Relaxed structures: H2CdO2

In H2CdO2, a fraction x of the Cd atoms was replaced by Mg. Every composition used one cell of 10 atoms with 2 of these sites, and the atoms and the lattice relaxed.

H2CdO2 (Cm), relaxed in optB86b-vdW (VASP):
{"group": "Cm", "cell": {"a": 6.598, "b": 10.193, "c": 3.445, "beta": 119.8}, "sites": [["Cd", "4b", 0.4587, 0.3453, 0.9236], ["H", "2a", 0.1338, 0.5, 0.9526], ["H", "2a", 0.2384, 0, 0.7037], ["H", "4b", 0.4438, 0.1364, 0.4172], ["O", "2a", 0.0673, 0, 0.542], ["O", "2a", 0.1405, 0.5, 0.674], ["O", "4b", 0.3432, 0.2165, 0.3116]]}

H2CdO2 (Cm), relaxed in r2SCAN+D3(BJ)-ATM (our DFT code):
{"group": "Cm", "cell": {"a": 6.539, "b": 10.185, "c": 3.416, "beta": 119.84}, "sites": [["Cd", "4b", 0.4587, 0.3467, 0.9253], ["H", "2a", 0.1327, 0.5, 0.9458], ["H", "2a", 0.2407, 0, 0.7081], ["H", "4b", 0.441, 0.1397, 0.4139], ["O", "2a", 0.0706, 0, 0.5463], ["O", "2a", 0.1448, 0.5, 0.6749], ["O", "4b", 0.3417, 0.2186, 0.3119]]}

H4MgCdO4 (P1), relaxed in PBEsol (our DFT code):
10
Lattice="3.2907 -4.0326 2.8453 -4.9513 1.4167 2.8188 -0.8729 -1.3459 -2.7895" pbc="T T T"
O -0.701 -0.924 -1.268
H -1.201 -1.61 -0.786
Mg 1.282 -4.443 -0.148
O -2.568 -0.147 0.801
O 0.993 -2.706 0.955
H 0.042 -2.622 1.226
H -2.23 -1.026 1.16
O -1.739 -2.457 1.922
Cd -3.599 0.641 2.616
H -1.375 -2.04 2.731

H4MgCdO4 (P1), relaxed in optB86b-vdW (VASP):
10
Lattice="3.3372 -4.0523 2.8485 -5.0316 1.4298 2.843 -0.8741 -1.3461 -2.7966" pbc="T T T"
O -0.728 -0.941 -1.253
H -1.205 -1.64 -0.764
Mg 1.32 -4.467 -0.143
O -2.605 -0.121 0.799
O 1.033 -2.72 0.959
H 0.083 -2.639 1.224
H -2.276 -1.002 1.151
O -1.79 -2.471 1.949
Cd -3.664 0.664 2.627
H -1.407 -2.025 2.737

H4MgCdO4 (P1), relaxed in r2SCAN+D3(BJ)-ATM (our DFT code):
10
Lattice="3.3394 -4.0186 2.8196 -5.032 1.4264 2.8226 -0.8722 -1.3381 -2.7756" pbc="T T T"
O -0.728 -0.953 -1.232
H -1.193 -1.642 -0.745
Cd -4.542 -0.655 -0.17
Mg 1.327 -4.44 -0.141
O -2.62 -0.099 0.794
O 1.057 -2.691 0.944
H -2.295 -0.965 1.13
H 0.123 -2.618 1.205
O -1.798 -2.468 1.932
H -1.426 -2.005 2.696

H2MgO2 (Cm), relaxed in r2SCAN (our DFT code):
{"group": "Cm", "cell": {"a": 6.083, "b": 9.619, "c": 3.058, "beta": 120.02}, "sites": [["H", "2a", 0.1289, 0.5, 0.9411], ["H", "2a", 0.2663, 0, 0.7594], ["H", "4b", 0.4334, 0.1525, 0.3997], ["Mg", "4b", 0.461, 0.3523, 0.9325], ["O", "2a", 0.0838, 0, 0.5656], ["O", "2a", 0.1599, 0.5, 0.6599], ["O", "4b", 0.322, 0.2337, 0.2934]]}

H2MgO2 (Cm), relaxed in PBEsol (our DFT code):
{"group": "Cm", "cell": {"a": 6.071, "b": 9.557, "c": 3.058, "beta": 119.68}, "sites": [["H", "2a", 0.1307, 0.5, 0.9571], ["H", "2a", 0.2615, 0, 0.7428], ["H", "4b", 0.4382, 0.1467, 0.4056], ["Mg", "4b", 0.4614, 0.3504, 0.9306], ["O", "2a", 0.0768, 0, 0.5551], ["O", "2a", 0.1523, 0.5, 0.6593], ["O", "4b", 0.3254, 0.2304, 0.2953]]}

H2MgO2 (Cm), relaxed in optB86b-vdW (VASP):
{"group": "Cm", "cell": {"a": 6.087, "b": 9.616, "c": 3.062, "beta": 119.77}, "sites": [["H", "2a", 0.1281, 0.5, 0.9503], ["H", "2a", 0.2655, 0, 0.7522], ["H", "4b", 0.4361, 0.1493, 0.4019], ["Mg", "4b", 0.461, 0.3514, 0.931], ["O", "2a", 0.0809, 0, 0.5607], ["O", "2a", 0.1561, 0.5, 0.6605], ["O", "4b", 0.3233, 0.2321, 0.2938]]}

H2MgO2 (Cm), relaxed in r2SCAN+D3(BJ)-ATM (our DFT code):
{"group": "Cm", "cell": {"a": 6.059, "b": 9.588, "c": 3.046, "beta": 120.03}, "sites": [["H", "2a", 0.128, 0.5, 0.9418], ["H", "2a", 0.267, 0, 0.7601], ["H", "4b", 0.434, 0.1519, 0.4002], ["Mg", "4b", 0.4611, 0.3523, 0.9325], ["O", "2a", 0.0838, 0, 0.565], ["O", "2a", 0.1582, 0.5, 0.6584], ["O", "4b", 0.3221, 0.2334, 0.2933]]}
